Crystal record: BaNbRhO6 (P312)

The starting structure is a calculated one from the Alexandria database (agm005094366).

The geometry is from r2SCAN (our DFT code, 500 eV cutoff) under symmetry constraints. Values from PBEsol (our DFT code) and the machine-learned potential SevenNet-0 follow a separate relaxation.

Computing times, on virtual CPUs of a shared AMD EPYC server
Method | k-points | One run
r2SCAN (our DFT code) | 6×6×5 | 96 s on 1 CPU
r2SCAN (VASP) | 6×6×5 | not given
PBEsol (our DFT code) | 6×6×5 | 47 s on 1 CPU
r2SCAN (our DFT code, second run) | 6×6×5 | 40 s on 1 CPU
HSE06 (our DFT code) | 3×3×3 | 74 s on 1 CPU
HISS (our DFT code) | 3×3×3 | 83 s on 1 CPU
HSE06 (VASP) | 3×3×3 | not given
SevenNet-0 | n/a | under 1 s on 1 CPU
PBEsol+DMFT (w2dynamics) | 8×8×6 | not given
One run is the wall time to compute the 9-atom cell from scratch, at fixed geometry with those k-points, plus any analysis of its bands, orbitals and charges, which differs between methods. DMFT's k-points and times are for primitive cells, which can have fewer atoms, and one run covers its bands and all the iterations of its loop.

r2SCAN often misses the gap of magnetic compounds like this one. Bulk BaNbRhO6 was computed with parallel spins. At its relaxed geometry under PBEsol, the lower of two antiparallel starts ends within 15 meV per magnetic atom, so the true order is left open.

Property | Method and value
Formation energy (eV/atom) | r2SCAN gives −2.142, PBEsol gives −2.009, SevenNet-0 gives −1.963
Spin moment per atom (μB) | r2SCAN gives 0.22, PBEsol gives 0.22
Volume per atom (Å³) | r2SCAN gives 15.37, PBEsol gives 15.11, SevenNet-0 gives 15.90
Bulk modulus (GPa) | PBEsol gives 93, SevenNet-0 gives 75
Shear modulus (GPa) | PBEsol gives 32, SevenNet-0 gives 23
Debye temperature from elasticity (K) | PBEsol gives 334, SevenNet-0 gives 286
Highest TO phonon at Γ (cm⁻¹) | PBEsol gives 690, SevenNet-0 gives 644

It has no band gap in r2SCAN. Dynamical mean-field theory (PBEsol+DMFT in w2dynamics; U = 4.5 eV and J = 0.67 eV on Rh d; a static U of 8 eV on O p) describes the paramagnet at 600 K. Such results depend on U and J, and some true Mott insulators stay metals. The paramagnet is a bad metal, in which d electrons of Rh scatter too strongly to form quasiparticles, so it has no mass enhancement. It has unscreened d moments of up to 1.3 μB.

At 0 K, PBEsol finds no imaginary vibration at the zone centre.

{"space_group": "P312 (No. 149)", "abc_angstrom": [5.285, 5.285, 5.72], "angles": [90, 90, 120], "sites": [["O", "6l", 0.0047, 0.3884, 0.3084], ["Nb", "1f", 0.6667, 0.3333, 0.5], ["Rh", "1d", 0.3333, 0.6667, 0.5], ["Ba", "1a", 0, 0, 0]]}

Ba has 6 O at 2.70 Å; Nb has 6 O at 1.99 Å; Rh has 6 O at 1.96 Å.